Relaxed structures: ZrTaPtZn

In ZrTaPtZn, every Pt atom was replaced by Pd or Ir. Each began in the structure of ZrTaPtZn, and the atoms and the lattice relaxed within its symmetry.

ZrTaPtZn (P4mm), unstable to distortion according to a learned potential, relaxed in PBEsol (VASP):
{"group": "P4mm", "cell": {"a": 3.418, "c": 5.817}, "sites": [["Pt", "1a", 0, 0, 0.485], ["Ta", "1b", 0.5, 0.5, 0.2513], ["Zn", "1a", 0, 0, 0.0132], ["Zr", "1b", 0.5, 0.5, 0.7504]]}
